Relaxed structures: Ag3Sn

The outermost plane of Ag on both faces of a (100) film of Ag3Sn was replaced by Cu, Pd or Au. The film has 24 atoms in its cell. They relaxed, at the in-plane lattice that an earlier step gave it.

A (100) film of Ag3Sn, about 9 Å thick ({11-20} on the underlying hexagonal axes), relaxed in PBEsol:
24
Lattice="9.3052 0 0 0 5.0193 0 0 0 20.8434" pbc="T T F"
Sn 0 2.568 6.427
Ag 4.653 2.421 6.75
Ag 2.231 0.908 6.803
Ag 7.075 0.908 6.803
Sn 4.653 4.954 7.808
Ag 2.322 3.352 8.116
Ag 6.983 3.352 8.116
Ag 0 4.975 8.175
Sn 0 2.467 9.63
Ag 2.344 0.787 9.701
Ag 6.962 0.787 9.701
Ag 4.653 2.467 9.652
Ag 2.309 3.296 11.142
Ag 6.996 3.296 11.142
Ag 0 4.977 11.191
Sn 4.653 4.977 11.213
Ag 2.33 0.843 12.728
Ag 6.975 0.843 12.728
Ag 4.653 2.465 12.669
Sn 0 2.445 13.035
Ag 2.422 3.418 14.04
Ag 6.883 3.418 14.04
Ag 0 4.931 14.093
Sn 4.653 0.058 14.416

A (100) film of Ag3Sn, about 9 Å thick ({11-20} on the underlying hexagonal axes), with Cu for the outermost Ag, relaxed in PBEsol:
24
Lattice="9.3052 0 0 0 5.0193 0 0 0 20.989" pbc="T T F"
Sn 0 2.304 6.751
Sn 4.653 4.715 7.075
Cu 2.344 0.999 7.172
Cu 6.961 0.999 7.172
Cu 4.653 2.182 7.207
Ag 2.39 3.436 8.168
Ag 6.916 3.436 8.168
Ag 0 4.925 8.17
Ag 2.31 0.88 9.758
Ag 6.995 0.88 9.758
Ag 4.653 2.589 9.759
Sn 0 2.603 9.883
Sn 4.653 0.093 11.106
Ag 0 0.08 11.23
Ag 2.343 3.389 11.231
Ag 6.963 3.389 11.231
Ag 2.263 0.927 12.821
Ag 7.042 0.927 12.821
Ag 4.653 2.415 12.819
Cu 2.309 3.508 13.817
Cu 6.997 3.508 13.817
Cu 0 4.692 13.782
Sn 0 2.205 13.914
Sn 4.653 4.814 14.238

A (100) film of Ag3Sn, about 9 Å thick ({11-20} on the underlying hexagonal axes), with Pd for the outermost Ag, relaxed in PBEsol:
24
Lattice="9.3052 0 0 0 5.0193 0 0 0 20.989" pbc="T T F"
Sn 0 2.356 6.693
Sn 4.653 4.775 6.854
Pd 2.263 0.955 6.991
Pd 7.042 0.955 6.991
Pd 4.653 2.283 7.179
Ag 2.381 3.431 8.248
Ag 6.924 3.431 8.248
Ag 0 4.902 8.176
Ag 2.35 0.875 9.72
Ag 6.955 0.875 9.72
Ag 4.653 2.566 9.849
Sn 0 2.543 9.875
Sn 4.653 0.033 11.114
Ag 0 0.057 11.14
Ag 2.302 3.385 11.269
Ag 7.003 3.385 11.269
Ag 2.272 0.921 12.741
Ag 7.033 0.921 12.741
Ag 4.653 2.392 12.813
Pd 0 4.793 13.81
Pd 2.39 3.464 13.998
Pd 6.915 3.464 13.998
Sn 0 2.265 14.135
Sn 4.653 4.865 14.296

A (100) film of Ag3Sn, about 9 Å thick ({11-20} on the underlying hexagonal axes), with Au for the outermost Ag, relaxed in PBEsol:
24
Lattice="9.3052 0 0 0 5.0193 0 0 0 20.989" pbc="T T F"
Sn 0 2.445 6.479
Au 4.653 2.391 6.834
Au 2.237 0.972 6.905
Au 7.068 0.972 6.905
Sn 4.653 4.893 7.68
Ag 2.326 3.397 8.244
Ag 6.979 3.397 8.244
Ag 0 4.922 8.166
Ag 2.319 0.795 9.772
Ag 6.987 0.795 9.772
Sn 0 2.497 9.779
Ag 4.653 2.47 9.751
Ag 2.334 3.305 11.217
Ag 6.971 3.305 11.217
Ag 0 4.98 11.238
Sn 4.653 5.007 11.21
Ag 2.326 0.887 12.745
Ag 6.979 0.887 12.745
Ag 4.653 2.412 12.823
Sn 0 2.384 13.309
Au 2.415 3.481 14.084
Au 6.89 3.481 14.084
Au 0 4.9 14.155
Sn 4.653 4.955 14.51
